Relaxed structures: Ti3V3MoCo

The Ti and V atoms of Ti3V3MoCo were arranged in different patterns on the sites that they share. All patterns used one cell of 16 atoms with 12 of these sites, and the atoms and the lattice relaxed.

Ti3V3MoCo (R-3), relaxed in r2SCAN+rVV10:
{"group": "R-3", "cell": {"a": 6.772, "c": 17.174}, "sites": [["Co", "6c", 0, 0, 0.2521], ["Mo", "3a", 0, 0, 0], ["Mo", "3b", 0, 0, 0.5], ["Ti", "18f", 0.0012, 0.7408, 0.8768], ["V", "18f", 0.0109, 0.7527, 0.37]]}

Ti3V3MoCo (R3), relaxed in r2SCAN:
{"group": "R3", "cell": {"a": 6.97, "c": 8.171}, "sites": [["Co", "3a", 0, 0, 0.5032], ["Mo", "3a", 0, 0, 0.0181], ["Ti", "9b", 0.0937, 0.6766, 0.4236], ["V", "9b", 0.0043, 0.2426, 0.2586]]}

Ti3V3MoCo (R3), relaxed in PBEsol:
{"group": "R3", "cell": {"a": 6.884, "c": 8.179}, "sites": [["Co", "3a", 0, 0, 0.5074], ["Mo", "3a", 0, 0, 0.9954], ["Ti", "9b", 0.01, 0.7584, 0.2549], ["V", "9b", 0.0926, 0.4224, 0.4195]]}

Ti3V3MoCo (R3), relaxed in r2SCAN+rVV10:
{"group": "R3", "cell": {"a": 6.945, "c": 8.162}, "sites": [["Co", "3a", 0, 0, 0.4924], ["Mo", "3a", 0, 0, 0.9782], ["Ti", "9b", 0.01, 0.7601, 0.239], ["V", "9b", 0.0945, 0.4235, 0.4038]]}

Ti3V3MoCo (Fmm2), relaxed in PBEsol:
{"group": "Fmm2", "cell": {"a": 9.549, "b": 9.666, "c": 9.703}, "sites": [["Co", "8d", 0.2489, 0, 0.5027], ["Mo", "8c", 0, 0.2491, 0.2561], ["Ti", "8b", 0.25, 0.25, 0.1229], ["Ti", "8c", 0, 0.1276, 0.0017], ["Ti", "8d", 0.1368, 0, 0.2582], ["V", "8b", 0.25, 0.25, 0.3811], ["V", "8c", 0, 0.1135, 0.5043], ["V", "8d", 0.1181, 0, 0.7528]]}

Ti3V3MoCo (Fmm2), relaxed in r2SCAN+rVV10:
{"group": "Fmm2", "cell": {"a": 9.534, "b": 9.748, "c": 9.791}, "sites": [["Co", "8d", 0.2493, 0, 0.5005], ["Mo", "8c", 0, 0.2483, 0.7472], ["Ti", "8b", 0.25, 0.25, 0.3808], ["Ti", "8c", 0, 0.1275, 0.001], ["Ti", "8d", 0.1382, 0, 0.7448], ["V", "8b", 0.25, 0.25, 0.1216], ["V", "8c", 0, 0.113, 0.5002], ["V", "8d", 0.1155, 0, 0.2504]]}

Ti3V3MoCo (Fmmm), relaxed in PBEsol:
{"group": "Fmmm", "cell": {"a": 9.495, "b": 9.555, "c": 9.875}, "sites": [["Co", "8e", 0.25, 0.25, 0], ["Mo", "8i", 0, 0, 0.2493], ["Ti", "8g", 0.138, 0, 0], ["Ti", "16m", 0, 0.2493, 0.3788], ["V", "8g", 0.1179, 0, 0.5], ["V", "16k", 0.25, 0.1279, 0.25]]}

Ti3V3MoCo (Fmmm), relaxed in r2SCAN+rVV10:
{"group": "Fmmm", "cell": {"a": 9.451, "b": 9.621, "c": 10.023}, "sites": [["Co", "8e", 0.25, 0.25, 0], ["Mo", "8i", 0, 0, 0.2507], ["Ti", "8g", 0.1388, 0, 0.5], ["Ti", "16m", 0, 0.2497, 0.3789], ["V", "8g", 0.1154, 0, 0], ["V", "16k", 0.25, 0.1278, 0.25]]}
